Relaxed structures: AsSbSeTe2

In AsSbSeTe2, every As atom was replaced by Sc or In. Each began in the structure of AsSbSeTe2, and the atoms and the lattice relaxed within its symmetry.

AsSbSeTe2 (Imm2), unstable to distortion according to a learned potential, relaxed in PBEsol (VASP):
{"group": "Imm2", "cell": {"a": 3.967, "b": 5.968, "c": 22.513}, "sites": [["As", "2b", 0, 0.5, 0.1106], ["As", "2b", 0, 0.5, 0.2937], ["Sb", "2b", 0, 0.5, 0.6928], ["Sb", "2b", 0, 0.5, 0.9046], ["Se", "2a", 0, 0, 0.1067], ["Se", "2a", 0, 0, 0.6946], ["Te", "2a", 0, 0, 0.3014], ["Te", "2a", 0, 0, 0.5157], ["Te", "2a", 0, 0, 0.8823], ["Te", "2b", 0, 0.5, 0.4974]]}

AsSbSeTe2 (Imm2), unstable to distortion according to a learned potential, relaxed in PBE (SIESTA):
{"group": "Imm2", "cell": {"a": 4.217, "b": 6.16, "c": 22.455}, "sites": [["As", "2b", 0, 0.5, 0.1109], ["As", "2b", 0, 0.5, 0.297], ["Sb", "2b", 0, 0.5, 0.693], ["Sb", "2b", 0, 0.5, 0.9046], ["Se", "2a", 0, 0, 0.1098], ["Se", "2a", 0, 0, 0.6904], ["Te", "2a", 0, 0, 0.3033], ["Te", "2a", 0, 0, 0.5114], ["Te", "2a", 0, 0, 0.8836], ["Te", "2b", 0, 0.5, 0.496]]}

ScSbSeTe2 (Imm2), unstable to distortion according to a learned potential, relaxed in PBEsol (VASP):
{"group": "Imm2", "cell": {"a": 3.811, "b": 5.738, "c": 24.605}, "sites": [["Sb", "2b", 0, 0.5, 0.698], ["Sb", "2b", 0, 0.5, 0.9016], ["Sc", "2b", 0, 0.5, 0.1189], ["Sc", "2b", 0, 0.5, 0.2764], ["Se", "2a", 0, 0, 0.1124], ["Se", "2a", 0, 0, 0.6971], ["Te", "2a", 0, 0, 0.3021], ["Te", "2a", 0, 0, 0.5301], ["Te", "2a", 0, 0, 0.8638], ["Te", "2b", 0, 0.5, 0.4996]]}

InSbSeTe2 (Imm2), unstable to distortion according to a learned potential, relaxed in PBEsol (VASP):
{"group": "Imm2", "cell": {"a": 4.261, "b": 6.055, "c": 22.033}, "sites": [["In", "2b", 0, 0.5, 0.1071], ["In", "2b", 0, 0.5, 0.2928], ["Sb", "2b", 0, 0.5, 0.6938], ["Sb", "2b", 0, 0.5, 0.8993], ["Se", "2a", 0, 0, 0.1108], ["Se", "2a", 0, 0, 0.7], ["Te", "2a", 0, 0, 0.2982], ["Te", "2a", 0, 0, 0.5008], ["Te", "2a", 0, 0, 0.8904], ["Te", "2b", 0, 0.5, 0.5069]]}

InSbSeTe2 (Imm2), unstable to distortion according to a learned potential, relaxed in PBE (SIESTA):
{"group": "Imm2", "cell": {"a": 4.37, "b": 6.228, "c": 22.688}, "sites": [["In", "2b", 0, 0.5, 0.1067], ["In", "2b", 0, 0.5, 0.2939], ["Sb", "2b", 0, 0.5, 0.6943], ["Sb", "2b", 0, 0.5, 0.899], ["Se", "2a", 0, 0, 0.1129], ["Se", "2a", 0, 0, 0.7026], ["Te", "2a", 0, 0, 0.2988], ["Te", "2a", 0, 0, 0.4975], ["Te", "2a", 0, 0, 0.8903], ["Te", "2b", 0, 0.5, 0.5041]]}

ScSbSeTe2 (Imm2), held on the lattice of AsSbSeTe2, relaxed in PBEsol (VASP):
{"group": "Imm2", "cell": {"a": 3.967, "b": 5.968, "c": 22.511}, "sites": [["Sb", "2b", 0, 0.5, 0.6933], ["Sb", "2b", 0, 0.5, 0.9025], ["Sc", "2b", 0, 0.5, 0.1169], ["Sc", "2b", 0, 0.5, 0.2792], ["Se", "2a", 0, 0, 0.104], ["Se", "2a", 0, 0, 0.6971], ["Te", "2a", 0, 0, 0.3059], ["Te", "2a", 0, 0, 0.522], ["Te", "2a", 0, 0, 0.8723], ["Te", "2b", 0, 0.5, 0.5069]]}
